Relaxed structures from a DFT study of interstitial Zn in WSe2 (P63/mmc)

They can include metastable forms and reference structures, such as a clean host or a free molecule. Learned potentials proposed many of the starting structures, and made any amorphous part.

A periodic cell (Se36W18Zn, charge +2), relaxed in r2SCAN+rVV10:
55
Lattice="9.9001 0 0 4.95 8.5737 0 0 0 13.1509" pbc="T T T"
Zn 14.838 8.565 0
Se 1.647 0.958 1.716
Se 4.953 0.961 1.674
Se 8.257 0.967 1.711
Se 3.303 3.816 1.674
Se 6.602 3.817 1.674
Se 9.904 3.821 1.683
Se 4.957 6.672 1.713
Se 8.255 6.674 1.681
Se 11.553 6.675 1.681
W 3.314 1.915 3.34
W 6.576 1.911 3.343
W 4.942 4.741 3.343
W 8.242 4.762 3.341
W 11.554 4.763 3.34
W 9.898 7.628 3.338
W 9.895 1.921 3.363
W 6.609 7.613 3.362
W 13.186 7.617 3.357
Se 1.664 0.964 5.005
Se 4.952 0.962 5.009
Se 8.242 0.964 5.007
Se 3.306 3.812 5.009
Se 6.6 3.814 5.008
Se 9.904 3.829 5.008
Se 4.952 6.661 5.006
Se 8.264 6.67 5.007
Se 11.546 6.672 5.005
Se 3.304 1.903 8.139
Se 6.586 1.905 8.137
Se 9.899 1.912 8.138
Se 4.946 4.747 8.137
Se 8.251 4.76 8.136
Se 11.543 4.76 8.135
Se 6.608 7.61 8.138
Se 9.898 7.611 8.135
Se 13.187 7.61 8.141
W 4.953 0.946 9.806
W 1.664 0.957 9.787
W 8.241 0.963 9.783
W 3.296 3.812 9.804
W 6.607 3.812 9.803
W 9.908 3.83 9.802
W 4.956 6.653 9.783
W 8.273 6.663 9.801
W 11.534 6.657 9.803
Se 9.895 1.9 11.432
Se 6.596 7.611 11.434
Se 13.2 7.617 11.425
Se 3.298 1.899 11.463
Se 6.595 1.901 11.463
Se 4.947 4.753 11.462
Se 8.247 4.757 11.47
Se 11.546 4.757 11.47
Se 9.897 7.612 11.469

A periodic cell (Se36W18Zn), relaxed in r2SCAN+rVV10:
55
Lattice="9.9001 0 0 4.95 8.5737 0 0 0 13.1509" pbc="T T T"
Zn 14.844 8.57 -0.001
Se 1.686 0.977 1.728
Se 4.956 0.968 1.708
Se 8.226 0.969 1.727
Se 3.317 3.814 1.71
Se 6.588 3.81 1.713
Se 9.9 3.817 1.695
Se 4.947 6.649 1.722
Se 8.25 6.671 1.696
Se 11.548 6.671 1.701
W 3.327 1.922 3.399
W 6.58 1.92 3.401
W 9.9 1.911 3.367
W 4.951 4.748 3.406
W 8.242 4.76 3.361
W 11.552 4.753 3.361
W 6.602 7.624 3.368
W 9.89 7.628 3.362
W 13.192 7.621 3.373
Se 1.655 0.962 5.029
Se 8.256 0.96 5.033
Se 9.9 3.819 5.021
Se 4.954 6.681 5.035
Se 8.253 6.669 5.023
Se 11.542 6.666 5.021
Se 4.955 0.944 5.053
Se 3.297 3.823 5.055
Se 6.606 3.82 5.053
Se 3.308 1.908 8.123
Se 6.596 1.905 8.121
Se 9.896 1.893 8.108
Se 4.949 4.755 8.124
Se 8.243 4.754 8.092
Se 11.552 4.75 8.089
Se 6.593 7.614 8.111
Se 9.894 7.629 8.091
Se 13.195 7.611 8.115
W 9.899 3.825 9.739
W 8.27 6.654 9.744
W 11.522 6.651 9.745
W 4.96 0.945 9.782
W 1.658 0.952 9.771
W 8.248 0.951 9.776
W 3.297 3.821 9.784
W 6.608 3.814 9.783
W 4.95 6.662 9.777
Se 3.302 1.903 11.443
Se 6.6 1.902 11.448
Se 9.903 1.924 11.422
Se 4.949 4.756 11.45
Se 8.262 4.763 11.432
Se 11.532 4.76 11.434
Se 6.624 7.605 11.417
Se 9.894 7.605 11.436
Se 13.164 7.598 11.415

A periodic cell (Se36W18Zn, charge +1, atomic moments summing to 0.9 μB), relaxed in r2SCAN+rVV10:
55
Lattice="9.9001 0 0 4.95 8.5737 0 0 0 13.1509" pbc="T T T"
Se 1.67 0.968 1.723
Se 4.955 0.965 1.696
Se 8.239 0.967 1.722
Se 3.311 3.816 1.696
Se 6.596 3.814 1.697
Se 9.902 3.819 1.692
Se 4.952 6.66 1.719
Se 8.253 6.673 1.693
Se 11.55 6.673 1.695
W 3.32 1.918 3.373
W 6.578 1.916 3.375
W 9.898 1.914 3.365
W 4.947 4.745 3.377
W 8.241 4.76 3.353
W 11.551 4.757 3.352
W 6.604 7.619 3.365
W 9.893 7.627 3.352
W 13.189 7.619 3.366
Se 1.66 0.963 5.018
Se 4.954 0.952 5.032
Se 8.25 0.962 5.021
Se 3.301 3.82 5.033
Se 6.604 3.817 5.032
Se 9.903 3.823 5.014
Se 4.953 6.672 5.021
Se 8.258 6.67 5.016
Se 11.544 6.669 5.014
Se 3.306 1.905 8.131
Se 6.591 1.904 8.128
Se 9.896 1.902 8.123
Se 4.947 4.751 8.129
Se 8.246 4.756 8.113
Se 11.549 4.754 8.111
Se 6.6 7.612 8.123
Se 9.895 7.621 8.112
Se 13.19 7.611 8.126
W 4.957 0.946 9.792
W 1.66 0.955 9.778
W 8.246 0.956 9.779
W 3.299 3.817 9.792
W 6.608 3.813 9.791
W 9.903 3.829 9.768
W 4.953 6.659 9.78
W 8.271 6.658 9.77
W 11.529 6.655 9.771
Se 3.3 1.901 11.449
Se 9.899 1.913 11.426
Se 8.254 4.76 11.447
Se 11.539 4.758 11.448
Se 6.611 7.608 11.423
Se 9.894 7.609 11.449
Se 13.18 7.606 11.42
Se 6.597 1.901 11.452
Se 4.948 4.755 11.452
Zn 14.843 8.569 13.149

A periodic cell (Se76W38Zn, charge +1, atomic moments summing to 0.9 μB), relaxed in r2SCAN+rVV10:
115
Lattice="-11.5501 -8.5737 0 -13.2001 5.7158 0 -6.6001 0 -13.1509" pbc="T T T"
Se -16.481 -7.606 -11.459
Se -24.756 -4.753 -11.504
Se -21.456 -4.757 -11.5
Se -18.148 -4.763 -11.498
Se -14.839 -4.756 -11.502
Se -26.393 -1.894 -11.5
Se -23.099 -1.9 -11.509
Se -19.799 -1.91 -11.503
Se -16.497 -1.909 -11.509
Se -13.193 -1.895 -11.509
Se -9.895 -1.897 -11.498
Se -21.446 0.949 -11.5
Se -18.151 0.947 -11.502
Se -24.741 0.961 -11.503
Se -14.857 0.961 -11.509
Se -11.556 0.965 -11.502
Se -8.266 0.968 -11.457
Se -19.8 3.794 -11.458
Se -16.503 3.817 -11.498
W -18.149 -6.653 -9.811
W -14.819 -6.645 -9.813
W -26.404 -3.8 -9.837
W -23.102 -3.801 -9.84
W -19.802 -3.814 -9.836
W -16.494 -3.812 -9.839
W -13.194 -3.799 -9.842
W -21.452 -0.954 -9.841
W -18.145 -0.956 -9.842
W -8.259 -0.954 -9.811
W -24.743 -0.947 -9.84
W -14.849 -0.948 -9.848
W -11.547 -0.941 -9.839
W -23.092 1.911 -9.837
W -19.798 1.875 -9.813
W -16.507 1.908 -9.839
W -13.207 1.911 -9.843
W -9.929 1.926 -9.813
W -18.14 4.761 -9.812
Se -16.485 -7.609 -8.159
Se -11.545 -4.755 -8.179
Se -21.459 -4.746 -8.163
Se -18.146 -4.747 -8.164
Se -14.836 -4.742 -8.165
Se -26.381 -1.898 -8.164
Se -23.098 -1.901 -8.174
Se -19.797 -1.904 -8.179
Se -16.493 -1.903 -8.181
Se -13.199 -1.893 -8.181
Se -9.91 -1.904 -8.165
Se -21.455 0.942 -8.165
Se -18.141 0.938 -8.165
Se -14.853 0.954 -8.181
Se -11.568 0.96 -8.165
Se -8.261 0.965 -8.158
Se -19.799 3.799 -8.158
Se -16.49 3.808 -8.165
Se -13.203 3.817 -8.179
Se -18.148 -6.674 -4.971
Se -14.86 -6.665 -4.986
Se -11.551 -6.657 -4.993
Se -23.089 -3.823 -4.993
Se -19.782 -3.818 -4.986
Se -16.497 -3.812 -4.97
Se -13.209 -3.796 -4.986
Se -9.895 -3.8 -4.986
Se -21.44 -0.954 -4.986
Se -18.151 -0.964 -4.97
Se -14.858 -0.955 -4.97
Se -11.553 -0.953 -4.972
Se -8.252 -0.957 -4.976
Se -4.969 -0.96 -4.987
Se -19.805 1.897 -4.972
Se -16.514 1.884 -4.986
Se -13.204 1.89 -4.987
Se -9.891 1.888 -4.988
Se -14.865 4.751 -4.992
W -13.21 -7.619 -3.339
W -21.422 -4.784 -3.338
W -18.143 -4.768 -3.308
W -14.844 -4.766 -3.312
W -8.258 -4.769 -3.314
W -11.552 -4.733 -3.337
W -23.092 -1.904 -3.34
W -19.803 -1.917 -3.312
W -16.501 -1.91 -3.303
W -13.205 -1.902 -3.309
W -9.898 -1.903 -3.31
W -6.608 -1.91 -3.311
W -18.156 0.941 -3.309
W -8.248 0.943 -3.311
W -4.946 0.943 -3.314
W -14.856 0.954 -3.312
W -11.549 0.956 -3.315
W -16.531 3.788 -3.338
W -13.201 3.795 -3.339
Se -14.847 -6.675 -1.653
Se -11.55 -6.652 -1.693
Se -23.084 -3.825 -1.694
Se -9.904 -3.807 -1.651
Se -21.455 -0.96 -1.653
Se -4.957 -0.964 -1.651
Se -13.202 1.905 -1.653
Se -9.894 1.899 -1.651
Se -14.869 4.748 -1.692
Se -19.794 -3.823 -1.649
Se -16.493 -3.818 -1.642
Se -13.199 -3.805 -1.649
Se -6.609 -3.819 -1.647
Se -18.157 -0.963 -1.642
Se -8.251 -0.957 -1.641
Se -14.853 -0.949 -1.642
Se -11.551 -0.948 -1.648
Se -16.511 1.898 -1.649
Se -6.595 1.895 -1.647
Zn -0.001 -0.001 0

A periodic cell (Se76W38Zn, charge +2), relaxed in r2SCAN+rVV10:
115
Lattice="-11.5501 -8.5737 0 -13.2001 5.7158 0 -6.6001 0 -13.1509" pbc="T T T"
Se -16.491 -7.612 -11.468
Se -24.758 -4.754 -11.516
Se -21.458 -4.752 -11.515
Se -18.147 -4.762 -11.511
Se -14.837 -4.75 -11.514
Se -26.387 -1.896 -11.515
Se -23.099 -1.901 -11.521
Se -19.799 -1.911 -11.516
Se -16.496 -1.91 -11.518
Se -13.193 -1.893 -11.518
Se -9.896 -1.898 -11.51
Se -21.45 0.945 -11.515
Se -18.148 0.941 -11.516
Se -24.741 0.962 -11.515
Se -14.859 0.959 -11.518
Se -11.564 0.963 -11.516
Se -8.257 0.961 -11.467
Se -19.8 3.805 -11.467
Se -16.503 3.816 -11.511
W -23.104 -3.801 -9.854
W -13.193 -3.798 -9.854
W -21.452 -0.956 -9.854
W -18.147 -0.959 -9.854
W -24.742 -0.947 -9.853
W -14.85 -0.949 -9.856
W -13.21 1.912 -9.854
W -18.149 -6.647 -9.819
W -14.819 -6.647 -9.839
W -26.407 -3.801 -9.849
W -19.801 -3.816 -9.849
W -16.495 -3.813 -9.849
W -8.264 -0.958 -9.818
W -11.546 -0.941 -9.85
W -23.09 1.912 -9.849
W -19.799 1.874 -9.839
W -16.51 1.909 -9.849
W -9.93 1.926 -9.84
W -18.135 4.758 -9.819
Se -16.482 -7.607 -8.175
Se -21.46 -4.751 -8.181
Se -11.544 -4.756 -8.19
Se -18.147 -4.746 -8.172
Se -14.834 -4.748 -8.181
Se -26.385 -1.895 -8.18
Se -23.098 -1.901 -8.186
Se -19.799 -1.906 -8.189
Se -16.494 -1.904 -8.189
Se -13.199 -1.893 -8.19
Se -9.911 -1.905 -8.172
Se -21.45 0.943 -8.18
Se -18.148 0.939 -8.18
Se -14.855 0.954 -8.191
Se -11.565 0.964 -8.181
Se -8.266 0.967 -8.174
Se -19.799 3.794 -8.174
Se -16.489 3.807 -8.173
Se -13.203 3.818 -8.19
Se -18.148 -6.676 -4.961
Se -14.861 -6.665 -4.978
Se -11.551 -6.652 -4.977
Se -23.084 -3.825 -4.976
Se -19.785 -3.822 -4.97
Se -16.495 -3.812 -4.96
Se -13.203 -3.797 -4.971
Se -9.9 -3.801 -4.97
Se -21.439 -0.952 -4.978
Se -18.151 -0.964 -4.961
Se -14.856 -0.953 -4.961
Se -11.551 -0.952 -4.961
Se -8.252 -0.957 -4.964
Se -4.965 -0.962 -4.971
Se -19.806 1.898 -4.96
Se -16.516 1.891 -4.97
Se -13.204 1.889 -4.978
Se -9.891 1.893 -4.97
Se -14.868 4.75 -4.975
W -13.215 -7.615 -3.332
W -21.42 -4.783 -3.311
W -18.14 -4.769 -3.297
W -14.841 -4.767 -3.301
W -8.26 -4.77 -3.301
W -11.551 -4.732 -3.311
W -23.086 -1.9 -3.332
W -19.804 -1.917 -3.301
W -16.5 -1.909 -3.294
W -13.203 -1.899 -3.297
W -9.898 -1.902 -3.297
W -6.608 -1.91 -3.297
W -18.158 0.94 -3.297
W -8.246 0.944 -3.297
W -4.943 0.943 -3.301
W -14.855 0.956 -3.301
W -11.549 0.958 -3.301
W -16.532 3.789 -3.311
W -13.2 3.79 -3.332
Se -11.55 -6.662 -1.683
Se -23.093 -3.818 -1.683
Se -14.859 4.754 -1.683
Se -14.847 -6.673 -1.639
Se -19.787 -3.821 -1.635
Se -16.491 -3.817 -1.633
Se -13.203 -3.799 -1.634
Se -9.9 -3.802 -1.635
Se -6.61 -3.82 -1.635
Se -21.454 -0.96 -1.641
Se -18.157 -0.965 -1.632
Se -8.251 -0.956 -1.629
Se -4.963 -0.961 -1.635
Se -14.854 -0.948 -1.633
Se -11.551 -0.947 -1.634
Se -16.513 1.892 -1.636
Se -13.203 1.905 -1.64
Se -9.893 1.894 -1.635
Se -6.593 1.896 -1.635
Zn -0.003 -0.002 0.001

A periodic cell (Se76W38Zn), relaxed in r2SCAN+rVV10:
115
Lattice="-11.5501 -8.5737 0 -13.2001 5.7158 0 -6.6001 0 -13.1509" pbc="T T T"
Se -16.476 -7.603 -11.457
Se -24.754 -4.751 -11.5
Se -21.455 -4.762 -11.492
Se -18.149 -4.764 -11.491
Se -14.84 -4.761 -11.498
Se -26.398 -1.89 -11.492
Se -23.098 -1.898 -11.508
Se -19.798 -1.909 -11.499
Se -16.496 -1.909 -11.507
Se -13.191 -1.895 -11.507
Se -9.892 -1.895 -11.492
Se -24.741 0.962 -11.5
Se -21.441 0.954 -11.493
Se -18.155 0.953 -11.495
Se -14.856 0.963 -11.508
Se -11.548 0.969 -11.496
Se -8.27 0.971 -11.453
Se -19.8 3.791 -11.454
Se -16.504 3.82 -11.492
W -18.149 -6.658 -9.808
W -14.819 -6.643 -9.795
W -26.402 -3.798 -9.832
W -23.101 -3.798 -9.836
W -19.802 -3.813 -9.831
W -16.49 -3.811 -9.835
W -13.196 -3.8 -9.839
W -21.452 -0.953 -9.837
W -18.143 -0.953 -9.839
W -24.742 -0.947 -9.836
W -14.848 -0.946 -9.847
W -11.547 -0.938 -9.836
W -8.253 -0.949 -9.807
W -23.091 1.91 -9.832
W -19.797 1.877 -9.795
W -16.505 1.907 -9.835
W -13.205 1.91 -9.84
W -9.927 1.926 -9.795
W -18.146 4.764 -9.809
Se -11.546 -4.753 -8.175
Se -21.459 -4.74 -8.154
Se -18.144 -4.747 -8.162
Se -14.836 -4.736 -8.156
Se -26.377 -1.898 -8.157
Se -23.097 -1.899 -8.171
Se -19.794 -1.903 -8.177
Se -16.49 -1.901 -8.18
Se -13.198 -1.893 -8.18
Se -9.91 -1.902 -8.162
Se -21.459 0.94 -8.157
Se -18.136 0.937 -8.158
Se -14.851 0.955 -8.18
Se -11.572 0.958 -8.157
Se -16.489 3.808 -8.162
Se -13.202 3.816 -8.178
Se -16.488 -7.61 -8.149
Se -8.258 0.965 -8.147
Se -19.799 3.804 -8.147
Se -18.148 -6.674 -4.973
Se -14.861 -6.666 -4.989
Se -11.551 -6.662 -5.005
Se -23.092 -3.823 -5.005
Se -19.778 -3.816 -4.994
Se -16.499 -3.813 -4.972
Se -13.214 -3.795 -4.993
Se -9.891 -3.798 -4.994
Se -21.44 -0.955 -4.989
Se -18.152 -0.965 -4.971
Se -14.86 -0.957 -4.972
Se -11.556 -0.955 -4.975
Se -8.253 -0.959 -4.981
Se -4.973 -0.96 -4.995
Se -19.804 1.895 -4.976
Se -16.514 1.878 -4.995
Se -13.206 1.889 -4.989
Se -9.891 1.883 -4.998
Se -14.863 4.752 -5.002
W -21.423 -4.784 -3.357
W -11.553 -4.735 -3.356
W -16.531 3.785 -3.357
W -13.204 -7.622 -3.343
W -18.145 -4.768 -3.311
W -14.845 -4.765 -3.316
W -8.259 -4.768 -3.319
W -23.096 -1.908 -3.344
W -19.803 -1.92 -3.316
W -16.502 -1.912 -3.304
W -13.207 -1.905 -3.312
W -9.898 -1.905 -3.315
W -6.608 -1.911 -3.316
W -18.154 0.942 -3.313
W -8.249 0.94 -3.315
W -4.948 0.94 -3.319
W -14.86 0.953 -3.316
W -11.548 0.955 -3.321
W -13.201 3.8 -3.343
Se -14.846 -6.678 -1.659
Se -11.55 -6.649 -1.698
Se -23.08 -3.829 -1.698
Se -19.802 -3.827 -1.655
Se -13.195 -3.811 -1.656
Se -9.909 -3.812 -1.658
Se -6.609 -3.82 -1.652
Se -21.458 -0.963 -1.659
Se -4.952 -0.968 -1.659
Se -11.552 -0.949 -1.652
Se -16.511 1.903 -1.653
Se -13.201 1.907 -1.66
Se -9.895 1.904 -1.659
Se -6.596 1.893 -1.651
Se -14.874 4.745 -1.695
Se -16.494 -3.821 -1.643
Se -18.159 -0.963 -1.644
Se -8.252 -0.96 -1.644
Se -14.854 -0.949 -1.644
Zn -0.001 -0.001 0

A periodic cell (Se76W38Zn, charge +1, atomic moments summing to 0.8 μB), relaxed in r2SCAN+rVV10:
115
Lattice="-11.5501 -8.5737 0 -13.2001 5.7158 0 -6.6001 0 -13.1509" pbc="T T T"
Se -16.481 -7.606 -11.459
Se -24.756 -4.753 -11.504
Se -21.456 -4.757 -11.5
Se -18.148 -4.763 -11.498
Se -14.839 -4.756 -11.502
Se -26.393 -1.894 -11.5
Se -23.099 -1.9 -11.509
Se -19.799 -1.91 -11.503
Se -16.497 -1.909 -11.509
Se -13.193 -1.895 -11.509
Se -9.895 -1.897 -11.498
Se -21.446 0.949 -11.5
Se -18.151 0.947 -11.502
Se -24.741 0.961 -11.503
Se -14.857 0.961 -11.509
Se -11.556 0.965 -11.502
Se -8.266 0.968 -11.457
Se -19.8 3.794 -11.458
Se -16.503 3.817 -11.498
W -18.149 -6.653 -9.811
W -14.819 -6.645 -9.813
W -26.404 -3.8 -9.837
W -23.102 -3.801 -9.84
W -19.802 -3.814 -9.836
W -16.494 -3.812 -9.839
W -13.194 -3.799 -9.842
W -21.452 -0.954 -9.841
W -18.145 -0.956 -9.842
W -8.259 -0.954 -9.811
W -24.743 -0.947 -9.84
W -14.849 -0.948 -9.848
W -11.547 -0.941 -9.839
W -23.092 1.911 -9.837
W -19.798 1.875 -9.813
W -16.507 1.908 -9.839
W -13.207 1.911 -9.843
W -9.929 1.926 -9.813
W -18.14 4.761 -9.812
Se -16.485 -7.609 -8.159
Se -11.545 -4.755 -8.179
Se -21.459 -4.746 -8.163
Se -18.146 -4.747 -8.164
Se -14.836 -4.742 -8.165
Se -26.381 -1.898 -8.164
Se -23.098 -1.901 -8.174
Se -19.797 -1.904 -8.179
Se -16.493 -1.903 -8.181
Se -13.199 -1.893 -8.181
Se -9.91 -1.904 -8.165
Se -21.455 0.942 -8.165
Se -18.141 0.938 -8.165
Se -14.853 0.954 -8.181
Se -11.568 0.96 -8.165
Se -8.261 0.965 -8.158
Se -19.799 3.799 -8.158
Se -16.49 3.808 -8.165
Se -13.203 3.817 -8.179
Se -18.148 -6.674 -4.971
Se -14.86 -6.665 -4.986
Se -11.551 -6.657 -4.993
Se -23.089 -3.823 -4.993
Se -19.782 -3.818 -4.986
Se -16.497 -3.812 -4.97
Se -13.209 -3.796 -4.986
Se -9.895 -3.8 -4.986
Se -21.44 -0.954 -4.986
Se -18.151 -0.964 -4.97
Se -14.858 -0.955 -4.97
Se -11.553 -0.953 -4.972
Se -8.252 -0.957 -4.976
Se -4.969 -0.96 -4.987
Se -19.805 1.897 -4.972
Se -16.514 1.884 -4.986
Se -13.204 1.89 -4.987
Se -9.891 1.888 -4.988
Se -14.865 4.751 -4.992
W -13.21 -7.619 -3.339
W -21.422 -4.784 -3.338
W -18.143 -4.768 -3.308
W -14.844 -4.766 -3.312
W -8.258 -4.769 -3.314
W -11.552 -4.733 -3.337
W -23.092 -1.904 -3.34
W -19.803 -1.917 -3.312
W -16.501 -1.91 -3.303
W -13.205 -1.902 -3.309
W -9.898 -1.903 -3.31
W -6.608 -1.91 -3.311
W -18.156 0.941 -3.309
W -8.248 0.943 -3.311
W -4.946 0.943 -3.314
W -14.856 0.954 -3.312
W -11.549 0.956 -3.315
W -16.531 3.788 -3.338
W -13.201 3.795 -3.339
Se -14.847 -6.675 -1.653
Se -11.55 -6.652 -1.693
Se -23.084 -3.825 -1.694
Se -9.904 -3.807 -1.651
Se -21.455 -0.96 -1.653
Se -4.957 -0.964 -1.651
Se -13.202 1.905 -1.653
Se -9.894 1.899 -1.651
Se -14.869 4.748 -1.692
Se -19.794 -3.823 -1.649
Se -16.493 -3.818 -1.642
Se -13.199 -3.805 -1.649
Se -6.609 -3.819 -1.647
Se -18.157 -0.963 -1.642
Se -8.251 -0.957 -1.641
Se -14.853 -0.949 -1.642
Se -11.551 -0.948 -1.648
Se -16.511 1.898 -1.649
Se -6.595 1.895 -1.647
Zn -0.001 -0.001 0

A periodic cell (Se36W18Zn, charge +2), relaxed in r2SCAN+rVV10:
55
Lattice="9.9001 0 0 4.95 8.5737 0 0 0 13.1509" pbc="T T T"
Zn 3.29 1.908 0.449
Se 1.532 0.885 1.696
Se 5.073 0.885 1.686
Se 8.251 0.96 1.694
Se 6.615 3.821 1.679
Se 9.89 3.82 1.675
Se 3.302 3.958 1.685
Se 4.956 6.667 1.693
Se 8.252 6.658 1.675
Se 11.547 6.669 1.686
W 3.298 1.903 3.313
W 8.251 4.763 3.346
W 6.614 1.929 3.359
W 9.876 1.929 3.36
W 4.979 4.763 3.358
W 11.516 4.766 3.356
W 6.609 7.587 3.36
W 9.887 7.589 3.356
W 13.194 7.615 3.352
Se 1.666 0.962 4.987
Se 4.937 0.961 4.985
Se 8.248 0.954 5.02
Se 3.3 3.796 4.984
Se 6.612 3.818 5.029
Se 9.896 3.817 5.03
Se 4.95 6.666 5.021
Se 8.253 6.662 5.03
Se 11.549 6.668 5.022
Se 6.614 1.908 8.138
Se 9.884 1.904 8.138
Se 4.961 4.772 8.138
Se 11.537 4.773 8.136
Se 6.592 7.605 8.138
Se 9.903 7.604 8.136
Se 3.301 1.905 8.172
Se 8.251 4.763 8.169
Se 13.196 7.617 8.165
W 1.6 0.923 9.789
W 5.011 0.919 9.791
W 8.252 0.963 9.818
W 6.595 3.808 9.814
W 9.916 3.805 9.814
W 3.301 3.881 9.79
W 4.961 6.665 9.818
W 8.253 6.687 9.815
W 11.542 6.664 9.816
Se 3.302 1.905 11.305
Se 6.605 1.902 11.48
Se 9.894 1.899 11.479
Se 4.952 4.766 11.48
Se 8.251 4.762 11.469
Se 11.544 4.767 11.484
Se 6.594 7.615 11.48
Se 9.902 7.611 11.485
Se 13.196 7.616 11.476

A periodic cell (Se36W18Zn, charge +2), relaxed in HSE06:
55
Lattice="9.9001 0 0 4.95 8.5737 0 0 0 13.1509" pbc="T T T"
Zn 14.838 8.565 0
Se 1.646 0.957 1.726
Se 4.952 0.961 1.683
Se 8.256 0.966 1.721
Se 3.302 3.815 1.684
Se 6.601 3.816 1.684
Se 9.903 3.82 1.692
Se 4.956 6.671 1.723
Se 8.254 6.674 1.691
Se 11.552 6.674 1.69
W 3.315 1.915 3.34
W 6.577 1.912 3.343
W 4.943 4.742 3.343
W 8.243 4.763 3.341
W 11.555 4.763 3.34
W 9.899 7.629 3.338
W 9.896 1.922 3.363
W 6.61 7.614 3.362
W 13.187 7.617 3.357
Se 1.663 0.963 4.996
Se 4.951 0.962 4.999
Se 8.241 0.963 4.997
Se 3.305 3.811 5
Se 6.599 3.813 4.999
Se 9.903 3.828 4.998
Se 4.951 6.66 4.996
Se 8.263 6.669 4.998
Se 11.546 6.671 4.996
Se 3.305 1.904 8.149
Se 6.587 1.905 8.146
Se 9.9 1.913 8.147
Se 4.947 4.748 8.146
Se 8.252 4.76 8.146
Se 11.544 4.76 8.145
Se 6.609 7.61 8.147
Se 9.898 7.612 8.145
Se 13.188 7.61 8.15
W 4.952 0.945 9.806
W 1.663 0.957 9.787
W 8.24 0.962 9.783
W 3.296 3.812 9.804
W 6.606 3.811 9.803
W 9.907 3.83 9.802
W 4.955 6.652 9.783
W 8.272 6.662 9.801
W 11.533 6.657 9.803
Se 9.896 1.901 11.422
Se 6.597 7.612 11.424
Se 13.201 7.618 11.415
Se 3.299 1.9 11.453
Se 6.596 1.901 11.454
Se 4.948 4.754 11.452
Se 8.248 4.757 11.46
Se 11.547 4.758 11.46
Se 9.898 7.613 11.46

A periodic cell (Se36W18Zn, charge +1, net moment 1 μB), relaxed in HSE06:
55
Lattice="9.9001 0 0 4.95 8.5737 0 0 0 13.1509" pbc="T T T"
Se 1.669 0.968 1.733
Se 4.954 0.964 1.705
Se 8.239 0.966 1.731
Se 3.31 3.815 1.706
Se 6.595 3.813 1.706
Se 9.901 3.818 1.702
Se 4.951 6.66 1.728
Se 8.252 6.672 1.702
Se 11.549 6.672 1.704
W 3.321 1.919 3.373
W 6.579 1.916 3.375
W 9.898 1.915 3.364
W 4.947 4.745 3.377
W 8.242 4.761 3.353
W 11.552 4.758 3.352
W 6.605 7.619 3.365
W 9.894 7.628 3.352
W 13.19 7.619 3.366
Se 1.659 0.963 5.009
Se 4.953 0.952 5.022
Se 8.249 0.961 5.011
Se 3.3 3.819 5.023
Se 6.603 3.817 5.022
Se 9.902 3.822 5.005
Se 4.952 6.671 5.012
Se 8.257 6.669 5.006
Se 11.543 6.668 5.004
Se 3.307 1.906 8.14
Se 6.593 1.905 8.138
Se 9.897 1.903 8.132
Se 4.948 4.752 8.139
Se 8.247 4.757 8.122
Se 11.55 4.755 8.121
Se 6.601 7.613 8.133
Se 9.896 7.622 8.122
Se 13.191 7.611 8.136
W 4.956 0.946 9.792
W 1.66 0.955 9.778
W 8.245 0.956 9.779
W 3.298 3.816 9.792
W 6.607 3.813 9.791
W 9.903 3.828 9.768
W 4.952 6.659 9.78
W 8.27 6.658 9.77
W 11.529 6.654 9.771
Se 3.301 1.901 11.44
Se 6.598 1.902 11.443
Se 9.9 1.914 11.416
Se 4.949 4.756 11.443
Se 8.255 4.76 11.438
Se 11.54 4.759 11.439
Se 6.612 7.609 11.414
Se 9.896 7.609 11.44
Se 13.181 7.607 11.41
Zn 14.843 8.569 13.149

A periodic cell (Se36W18Zn), relaxed in HSE06:
55
Lattice="9.9001 0 0 4.95 8.5737 0 0 0 13.1509" pbc="T T T"
Se 1.685 0.976 1.74
Se 4.956 0.969 1.723
Se 8.226 0.968 1.74
Se 3.318 3.814 1.724
Se 6.587 3.81 1.727
Se 9.9 3.817 1.71
Se 4.947 6.65 1.735
Se 8.25 6.671 1.711
Se 11.547 6.671 1.716
W 3.324 1.921 3.399
W 6.58 1.918 3.401
W 9.899 1.909 3.367
W 4.95 4.749 3.405
W 8.24 4.759 3.362
W 11.551 4.752 3.361
W 6.6 7.623 3.368
W 9.889 7.628 3.363
W 13.191 7.621 3.373
Se 4.955 0.944 5.04
Se 1.655 0.962 5.019
Se 8.256 0.959 5.023
Se 3.297 3.824 5.041
Se 6.606 3.82 5.039
Se 9.901 3.818 5.008
Se 4.954 6.68 5.024
Se 8.253 6.669 5.011
Se 11.542 6.666 5.009
Se 3.308 1.908 8.136
Se 6.597 1.905 8.134
Se 9.896 1.893 8.12
Se 11.552 4.75 8.103
Se 4.949 4.756 8.136
Se 8.244 4.754 8.105
Se 6.594 7.614 8.121
Se 9.894 7.629 8.104
Se 13.194 7.612 8.126
W 9.9 3.825 9.739
W 8.269 6.656 9.743
W 11.525 6.653 9.745
W 4.961 0.946 9.781
W 1.658 0.953 9.771
W 8.25 0.951 9.777
W 3.299 3.822 9.783
W 6.609 3.815 9.782
W 4.951 6.665 9.777
Se 3.303 1.903 11.428
Se 6.599 1.902 11.433
Se 9.903 1.923 11.409
Se 4.949 4.756 11.435
Se 8.262 4.764 11.417
Se 11.531 4.76 11.42
Se 6.624 7.606 11.404
Se 9.893 7.604 11.422
Se 13.165 7.598 11.403
Zn 14.845 8.571 13.149
